Relaxed structures: CsPbI3

In CsPbI3, every Pb atom was replaced by Ge, Sr, Sn or Ba. Each began in the structure of CsPbI3, and the atoms and the lattice relaxed within its symmetry.

CsGeI3 (Pm-3m), unstable to distortion according to a learned potential, relaxed in PBE (VASP):
{"group": "Pm-3m", "cell": {"a": 6.018}, "sites": [["Cs", "1b", 0.5, 0.5, 0.5], ["Ge", "1a", 0, 0, 0], ["I", "3d", 0, 0, 0.5]]}

CsSnI3 (Pm-3m), unstable to distortion according to a learned potential, relaxed in PBE (VASP):
{"group": "Pm-3m", "cell": {"a": 6.304}, "sites": [["Cs", "1b", 0.5, 0.5, 0.5], ["I", "3d", 0, 0, 0.5], ["Sn", "1a", 0, 0, 0]]}

CsBaI3 (Pm-3m), held on the lattice of CsPbI3, relaxed in PBE (VASP):
{"group": "Pm-3m", "cell": {"a": 6.407}, "sites": [["Ba", "1a", 0, 0, 0], ["Cs", "1b", 0.5, 0.5, 0.5], ["I", "3d", 0, 0, 0.5]]}
